Crystal record: Pd6Au3In2Sb (Immm)

The starting structure is that of Pd2AuIn (Fm-3m), with 1/3 of the In replaced by Sb in one ordered arrangement.

VASP relaxed the cell in r2SCAN, with PBE PAW potentials (Pd, In_d, Sb, Au), a 450 eV cutoff, Gaussian smearing of 0.1 eV. A copy was also relaxed with PBEsol (Quantum ESPRESSO) and the machine-learned potential PET-MAD-S 1.6.

Computing times, on virtual CPUs of a shared Intel Xeon server
Method | k-points | One run
r2SCAN (VASP) | 7×7×7 | not given
r2SCAN (GPAW) | 7×7×7 | 18 min on 8 CPUs
PBEsol (Quantum ESPRESSO) | 7×7×7 | not given
PET-MAD-S 1.6 | n/a | under 1 s on 1 CPU
One run is the wall time to compute the 12-atom cell from scratch, at fixed geometry with those k-points, plus any analysis of its bands, orbitals and charges, which differs between methods.

The density of states is a broadened average over interpolated bands, and can be 20% or more from the value at the Fermi level itself.

The crystal is orthorhombic (Immm). Its primitive cell in POSCAR format:
Pd6Au3In2Sb
1.0
-4.3533 0 0
0 7.19 0
2.1766 -3.595 -6.4885
Pd In Sb Au
6 2 1 3
Direct
0 0.7308 0
0.6603 0.8983 0.3206
0.3397 0.1017 0.6794
0 0.2692 0
0.6603 0.4223 0.3206
0.3397 0.5777 0.6794
0.1612 0.1612 0.3224
0.8388 0.8388 0.6776
0.5 0.5 0
0.8163 0.3163 0.6327
0.1837 0.6837 0.3673
0.5 0 0

At 0 K, PET-MAD-S 1.6 finds no imaginary vibration in a supercell of 24 atoms.

Method | Formation energy (eV/atom) | Volume per atom (Å³) | Bulk modulus (GPa) | Density of states within 0.4 eV of E_F (states/eV per atom)
r2SCAN | −0.399 | 16.92 | n/a | 0.39
PBEsol | −0.390 | 16.45 | n/a | 0.41
PET-MAD-S 1.6 | −0.416 | 16.91 | 127 | n/a

It has no band gap in r2SCAN.